Relaxed structures: TaTi2SiC4

Biaxial strain was applied to TaTi2SiC4 in the (10-10) plane. Positive strain is tensile. Indices refer to the conventional cell of the ordered crystal (P3m1). The atoms and the rest of the lattice relaxed, so that the only stress is the imposed one.

TaTi2SiC4 (P3m1), relaxed in r2SCAN (our DFT code):
{"group": "P3m1", "cell": {"a": 3.284, "c": 10.876}, "sites": [["C", "1a", 0, 0, 0.7367], ["C", "1b", "1/3", "2/3", 0.508], ["C", "1b", "1/3", "2/3", 0.9996], ["C", "1c", "2/3", "1/3", 0.2573], ["Si", "1b", "1/3", "2/3", 0.6806], ["Ta", "1a", 0, 0, 0.9324], ["Ti", "1b", "1/3", "2/3", 0.1948], ["Ti", "1c", "2/3", "1/3", 0.4425]]}

TaTi2SiC4 (P3m1), relaxed in PBEsol (our DFT code):
{"group": "P3m1", "cell": {"a": 3.268, "c": 10.817}, "sites": [["C", "1a", 0, 0, 0.7369], ["C", "1b", "1/3", "2/3", 0.0005], ["C", "1b", "1/3", "2/3", 0.5072], ["C", "1c", "2/3", "1/3", 0.2569], ["Si", "1b", "1/3", "2/3", 0.6811], ["Ta", "1a", 0, 0, 0.9325], ["Ti", "1b", "1/3", "2/3", 0.195], ["Ti", "1c", "2/3", "1/3", 0.4418]]}

TaTi2SiC4 (P3m1), relaxed in vdW-DF3-opt2 (Quantum ESPRESSO):
{"group": "P3m1", "cell": {"a": 3.281, "c": 10.88}, "sites": [["C", "1a", 0, 0, 0.737], ["C", "1b", "1/3", "2/3", 0.0006], ["C", "1b", "1/3", "2/3", 0.5074], ["C", "1c", "2/3", "1/3", 0.257], ["Si", "1b", "1/3", "2/3", 0.6809], ["Ta", "1a", 0, 0, 0.9325], ["Ti", "1b", "1/3", "2/3", 0.1948], ["Ti", "1c", "2/3", "1/3", 0.4418]]}

TaTi2SiC4 (P3m1), relaxed in r2SCAN+rVV10 (our DFT code):
{"group": "P3m1", "cell": {"a": 3.278, "c": 10.858}, "sites": [["C", "1a", 0, 0, 0.7367], ["C", "1b", "1/3", "2/3", 0.5079], ["C", "1b", "1/3", "2/3", 0.9999], ["C", "1c", "2/3", "1/3", 0.2572], ["Si", "1b", "1/3", "2/3", 0.6807], ["Ta", "1a", 0, 0, 0.9324], ["Ti", "1b", "1/3", "2/3", 0.1948], ["Ti", "1c", "2/3", "1/3", 0.4424]]}

TaTi2SiC4 (P3m1), relaxed in HISS (our DFT code):
{"group": "P3m1", "cell": {"a": 3.265, "c": 10.801}, "sites": [["C", "1a", 0, 0, 0.7362], ["C", "1b", "1/3", "2/3", 0.0001], ["C", "1b", "1/3", "2/3", 0.5072], ["C", "1c", "2/3", "1/3", 0.2572], ["Si", "1b", "1/3", "2/3", 0.6807], ["Ta", "1a", 0, 0, 0.9328], ["Ti", "1b", "1/3", "2/3", 0.1953], ["Ti", "1c", "2/3", "1/3", 0.4425]]}

TaTi2SiC4 (P3m1), relaxed in HSE06 (our DFT code):
{"group": "P3m1", "cell": {"a": 3.275, "c": 10.837}, "sites": [["C", "1a", 0, 0, 0.7365], ["C", "1b", "1/3", "2/3", 0.0003], ["C", "1b", "1/3", "2/3", 0.5071], ["C", "1c", "2/3", "1/3", 0.2571], ["Si", "1b", "1/3", "2/3", 0.6808], ["Ta", "1a", 0, 0, 0.9327], ["Ti", "1b", "1/3", "2/3", 0.1952], ["Ti", "1c", "2/3", "1/3", 0.4423]]}

TaTi2SiC4 (P3m1), -1.5% biaxial strain in the (10-10) plane, relaxed in r2SCAN (our DFT code):
{"group": "Cm", "cell": {"a": 5.762, "b": 3.235, "c": 10.714, "beta": 90.04}, "sites": [["C", "2a", 0.0024, 0, 0.2638], ["C", "2a", 0.1636, 0.5, 0.7433], ["C", "2a", 0.3314, 0, 0.4935], ["C", "2a", 0.3341, 0, 0.9999], ["Si", "2a", 0.3353, 0, 0.3195], ["Ta", "2a", 0.0044, 0, 0.0667], ["Ti", "2a", 0.162, 0.5, 0.5573], ["Ti", "2a", 0.3334, 0, 0.8041]]}

TaTi2SiC4 (P3m1), -1.5% biaxial strain in the (10-10) plane, relaxed in PBEsol (our DFT code):
{"group": "Cm", "cell": {"a": 5.74, "b": 3.219, "c": 10.655, "beta": 90.08}, "sites": [["C", "2a", 0.0028, 0, 0.2637], ["C", "2a", 0.1634, 0.5, 0.7438], ["C", "2a", 0.331, 0, 0.4945], ["C", "2a", 0.3343, 0, 0.999], ["Si", "2a", 0.3352, 0, 0.3191], ["Ta", "2a", 0.0049, 0, 0.0664], ["Ti", "2a", 0.1615, 0.5, 0.5578], ["Ti", "2a", 0.3336, 0, 0.8036]]}

TaTi2SiC4 (P3m1), -1.5% biaxial strain in the (10-10) plane, relaxed in r2SCAN+rVV10 (our DFT code):
{"group": "Cm", "cell": {"a": 5.753, "b": 3.229, "c": 10.695, "beta": 90.05}, "sites": [["C", "2a", 0.0024, 0, 0.2638], ["C", "2a", 0.1636, 0.5, 0.7434], ["C", "2a", 0.3313, 0, 0.4936], ["C", "2a", 0.3343, 0, 0.9997], ["Si", "2a", 0.3353, 0, 0.3194], ["Ta", "2a", 0.0045, 0, 0.0666], ["Ti", "2a", 0.1619, 0.5, 0.5573], ["Ti", "2a", 0.3334, 0, 0.8041]]}

TaTi2SiC4 (P3m1), -1.5% biaxial strain in the (10-10) plane, relaxed in HISS (our DFT code):
{"group": "Cm", "cell": {"a": 5.727, "b": 3.216, "c": 10.637, "beta": 90.01}, "sites": [["C", "2a", 0.0025, 0, 0.7357], ["C", "2a", 0.1638, 0.5, 0.2567], ["C", "2a", 0.3314, 0, 0.5057], ["C", "2a", 0.3341, 0, 0.0006], ["Si", "2a", 0.3352, 0, 0.6805], ["Ta", "2a", 0.0043, 0, 0.9337], ["Ti", "2a", 0.1621, 0.5, 0.4427], ["Ti", "2a", 0.3332, 0, 0.1964]]}

TaTi2SiC4 (P3m1), -1.5% biaxial strain in the (10-10) plane, relaxed in HSE06 (our DFT code):
{"group": "Cm", "cell": {"a": 5.747, "b": 3.226, "c": 10.674, "beta": 90.03}, "sites": [["C", "2a", 0.0029, 0, 0.736], ["C", "2a", 0.1636, 0.5, 0.2565], ["C", "2a", 0.3314, 0, 0.5056], ["C", "2a", 0.3341, 0, 0.0008], ["Si", "2a", 0.3354, 0, 0.6806], ["Ta", "2a", 0.0043, 0, 0.9336], ["Ti", "2a", 0.1619, 0.5, 0.4425], ["Ti", "2a", 0.3331, 0, 0.1963]]}

TaTi2SiC4 (P3m1), -3% biaxial strain in the (10-10) plane, relaxed in r2SCAN (our DFT code):
{"group": "Cm", "cell": {"a": 5.842, "b": 3.185, "c": 10.55, "beta": 90.12}, "sites": [["C", "2a", 0.0046, 0, 0.2644], ["C", "2a", 0.1603, 0.5, 0.7441], ["C", "2a", 0.3295, 0, 0.4953], ["C", "2a", 0.3353, 0, 0.9995], ["Si", "2a", 0.3374, 0, 0.3198], ["Ta", "2a", 0.009, 0, 0.0656], ["Ti", "2a", 0.1572, 0.5, 0.5568], ["Ti", "2a", 0.3334, 0, 0.8026]]}

TaTi2SiC4 (P3m1), -3% biaxial strain in the (10-10) plane, relaxed in PBEsol (our DFT code):
{"group": "Cm", "cell": {"a": 5.825, "b": 3.17, "c": 10.493, "beta": 90.19}, "sites": [["C", "2a", 0.0055, 0, 0.2644], ["C", "2a", 0.1598, 0.5, 0.7445], ["C", "2a", 0.3288, 0, 0.4966], ["C", "2a", 0.3355, 0, 0.9986], ["Si", "2a", 0.3373, 0, 0.3195], ["Ta", "2a", 0.0099, 0, 0.0653], ["Ti", "2a", 0.1562, 0.5, 0.5573], ["Ti", "2a", 0.3336, 0, 0.8018]]}

TaTi2SiC4 (P3m1), -3% biaxial strain in the (10-10) plane, relaxed in r2SCAN+rVV10 (our DFT code):
{"group": "Cm", "cell": {"a": 5.834, "b": 3.18, "c": 10.532, "beta": 90.13}, "sites": [["C", "2a", 0.0048, 0, 0.2645], ["C", "2a", 0.1601, 0.5, 0.7442], ["C", "2a", 0.3293, 0, 0.4954], ["C", "2a", 0.3355, 0, 0.9993], ["Si", "2a", 0.3374, 0, 0.3197], ["Ta", "2a", 0.0093, 0, 0.0655], ["Ti", "2a", 0.1569, 0.5, 0.5569], ["Ti", "2a", 0.3334, 0, 0.8025]]}

TaTi2SiC4 (P3m1), -3% biaxial strain in the (10-10) plane, relaxed in HISS (our DFT code):
{"group": "Cm", "cell": {"a": 5.804, "b": 3.167, "c": 10.475, "beta": 90.05}, "sites": [["C", "2a", 0.0049, 0, 0.2649], ["C", "2a", 0.1607, 0.5, 0.744], ["C", "2a", 0.3295, 0, 0.496], ["C", "2a", 0.3352, 0, 0.9989], ["Si", "2a", 0.3371, 0, 0.3198], ["Ta", "2a", 0.0087, 0, 0.0653], ["Ti", "2a", 0.1575, 0.5, 0.5569], ["Ti", "2a", 0.333, 0, 0.8022]]}

TaTi2SiC4 (P3m1), -3% biaxial strain in the (10-10) plane, relaxed in HSE06 (our DFT code):
{"group": "Cm", "cell": {"a": 5.826, "b": 3.177, "c": 10.512, "beta": 90.05}, "sites": [["C", "2a", 0.0052, 0, 0.2647], ["C", "2a", 0.1604, 0.5, 0.7441], ["C", "2a", 0.3293, 0, 0.4962], ["C", "2a", 0.3352, 0, 0.9987], ["Si", "2a", 0.3373, 0, 0.3197], ["Ta", "2a", 0.009, 0, 0.0653], ["Ti", "2a", 0.1571, 0.5, 0.5571], ["Ti", "2a", 0.3331, 0, 0.8022]]}

TaTi2SiC4 (P3m1), -4.5% biaxial strain in the (10-10) plane, relaxed in r2SCAN (our DFT code):
{"group": "Cm", "cell": {"a": 5.929, "b": 3.136, "c": 10.387, "beta": 90.17}, "sites": [["C", "2a", 0.0072, 0, 0.2652], ["C", "2a", 0.1565, 0.5, 0.7449], ["C", "2a", 0.3278, 0, 0.4975], ["C", "2a", 0.3364, 0, 0.9991], ["Si", "2a", 0.3398, 0, 0.3202], ["Ta", "2a", 0.0136, 0, 0.0644], ["Ti", "2a", 0.1525, 0.5, 0.5562], ["Ti", "2a", 0.333, 0, 0.8006]]}

TaTi2SiC4 (P3m1), -4.5% biaxial strain in the (10-10) plane, relaxed in PBEsol (our DFT code):
{"group": "Cm", "cell": {"a": 5.917, "b": 3.121, "c": 10.331, "beta": 90.29}, "sites": [["C", "2a", 0.0085, 0, 0.2653], ["C", "2a", 0.1558, 0.5, 0.7454], ["C", "2a", 0.327, 0, 0.4991], ["C", "2a", 0.3366, 0, 0.9981], ["Si", "2a", 0.3396, 0, 0.3201], ["Ta", "2a", 0.0147, 0, 0.064], ["Ti", "2a", 0.1511, 0.5, 0.5565], ["Ti", "2a", 0.3334, 0, 0.7995]]}

TaTi2SiC4 (P3m1), -4.5% biaxial strain in the (10-10) plane, relaxed in vdW-DF3-opt2 (Quantum ESPRESSO):
{"group": "Cm", "cell": {"a": 5.937, "b": 3.134, "c": 10.39, "beta": 90.26}, "sites": [["C", "2a", 0.008, 0, 0.2651], ["C", "2a", 0.156, 0.5, 0.7453], ["C", "2a", 0.327, 0, 0.4986], ["C", "2a", 0.3367, 0, 0.998], ["Si", "2a", 0.3396, 0, 0.3201], ["Ta", "2a", 0.0147, 0, 0.064], ["Ti", "2a", 0.1513, 0.5, 0.5568], ["Ti", "2a", 0.3333, 0, 0.8001]]}

TaTi2SiC4 (P3m1), -4.5% biaxial strain in the (10-10) plane, relaxed in r2SCAN+rVV10 (our DFT code):
{"group": "Cm", "cell": {"a": 5.921, "b": 3.131, "c": 10.369, "beta": 90.2}, "sites": [["C", "2a", 0.0075, 0, 0.2653], ["C", "2a", 0.1563, 0.5, 0.745], ["C", "2a", 0.3276, 0, 0.4977], ["C", "2a", 0.3366, 0, 0.9989], ["Si", "2a", 0.3398, 0, 0.3202], ["Ta", "2a", 0.0139, 0, 0.0643], ["Ti", "2a", 0.1521, 0.5, 0.5563], ["Ti", "2a", 0.333, 0, 0.8005]]}

TaTi2SiC4 (P3m1), -4.5% biaxial strain in the (10-10) plane, relaxed in HISS (our DFT code):
{"group": "Cm", "cell": {"a": 5.887, "b": 3.118, "c": 10.313, "beta": 90.13}, "sites": [["C", "2a", 0.0073, 0, 0.2657], ["C", "2a", 0.1573, 0.5, 0.7446], ["C", "2a", 0.3277, 0, 0.4982], ["C", "2a", 0.3363, 0, 0.9985], ["Si", "2a", 0.3393, 0, 0.3202], ["Ta", "2a", 0.0132, 0, 0.0641], ["Ti", "2a", 0.1529, 0.5, 0.5563], ["Ti", "2a", 0.3327, 0, 0.8003]]}

TaTi2SiC4 (P3m1), -4.5% biaxial strain in the (10-10) plane, relaxed in HSE06 (our DFT code):
{"group": "Cm", "cell": {"a": 5.912, "b": 3.128, "c": 10.349, "beta": 90.16}, "sites": [["C", "2a", 0.0076, 0, 0.2655], ["C", "2a", 0.1569, 0.5, 0.7449], ["C", "2a", 0.3276, 0, 0.4985], ["C", "2a", 0.3363, 0, 0.9983], ["Si", "2a", 0.3394, 0, 0.3202], ["Ta", "2a", 0.0136, 0, 0.0641], ["Ti", "2a", 0.1524, 0.5, 0.5564], ["Ti", "2a", 0.3329, 0, 0.8002]]}

TaTi2SiC4 (P3m1), -4.5% biaxial strain in the (10-10) plane, other dimensions held, relaxed in r2SCAN (our DFT code):
{"group": "Cm", "cell": {"a": 5.688, "b": 3.136, "c": 10.387, "beta": 90.0}, "sites": [["C", "2a", 0.0056, 0, 0.266], ["C", "2a", 0.1607, 0.5, 0.7437], ["C", "2a", 0.3296, 0, 0.4951], ["C", "2a", 0.3353, 0, 0.9977], ["Si", "2a", 0.3366, 0, 0.3195], ["Ta", "2a", 0.0081, 0, 0.0668], ["Ti", "2a", 0.1577, 0.5, 0.5567], ["Ti", "2a", 0.333, 0, 0.8025]]}

TaTi2SiC4 (P3m1), -4.5% biaxial strain in the (10-10) plane, other dimensions held, relaxed in PBEsol (our DFT code):
{"group": "Cm", "cell": {"a": 5.66, "b": 3.121, "c": 10.331, "beta": 90.0}, "sites": [["C", "2a", 0.0061, 0, 0.2662], ["C", "2a", 0.1606, 0.5, 0.744], ["C", "2a", 0.3291, 0, 0.4963], ["C", "2a", 0.3356, 0, 0.9967], ["Si", "2a", 0.3364, 0, 0.3193], ["Ta", "2a", 0.0086, 0, 0.0667], ["Ti", "2a", 0.1571, 0.5, 0.5571], ["Ti", "2a", 0.3332, 0, 0.8018]]}

TaTi2SiC4 (P3m1), -4.5% biaxial strain in the (10-10) plane, other dimensions held, relaxed in r2SCAN+rVV10 (our DFT code):
{"group": "Cm", "cell": {"a": 5.678, "b": 3.131, "c": 10.369, "beta": 90.0}, "sites": [["C", "2a", 0.0057, 0, 0.2661], ["C", "2a", 0.1607, 0.5, 0.7437], ["C", "2a", 0.3295, 0, 0.4952], ["C", "2a", 0.3354, 0, 0.9975], ["Si", "2a", 0.3365, 0, 0.3194], ["Ta", "2a", 0.0083, 0, 0.0668], ["Ti", "2a", 0.1576, 0.5, 0.5568], ["Ti", "2a", 0.3331, 0, 0.8025]]}

TaTi2SiC4 (P3m1), -4.5% biaxial strain in the (10-10) plane, other dimensions held, relaxed in HISS (our DFT code):
{"group": "Cm", "cell": {"a": 5.655, "b": 3.118, "c": 10.313, "beta": 90.0}, "sites": [["C", "2a", 0.0058, 0, 0.2664], ["C", "2a", 0.161, 0.5, 0.7436], ["C", "2a", 0.3296, 0, 0.496], ["C", "2a", 0.335, 0, 0.9972], ["Si", "2a", 0.3366, 0, 0.3196], ["Ta", "2a", 0.0079, 0, 0.0664], ["Ti", "2a", 0.158, 0.5, 0.5568], ["Ti", "2a", 0.3328, 0, 0.802]]}

TaTi2SiC4 (P3m1), -4.5% biaxial strain in the (10-10) plane, other dimensions held, relaxed in HSE06 (our DFT code):
{"group": "Cm", "cell": {"a": 5.672, "b": 3.128, "c": 10.349, "beta": 90.0}, "sites": [["C", "2a", 0.006, 0, 0.2662], ["C", "2a", 0.1608, 0.5, 0.7437], ["C", "2a", 0.3296, 0, 0.4961], ["C", "2a", 0.3349, 0, 0.997], ["Si", "2a", 0.3367, 0, 0.3195], ["Ta", "2a", 0.008, 0, 0.0665], ["Ti", "2a", 0.1578, 0.5, 0.5569], ["Ti", "2a", 0.3329, 0, 0.8021]]}
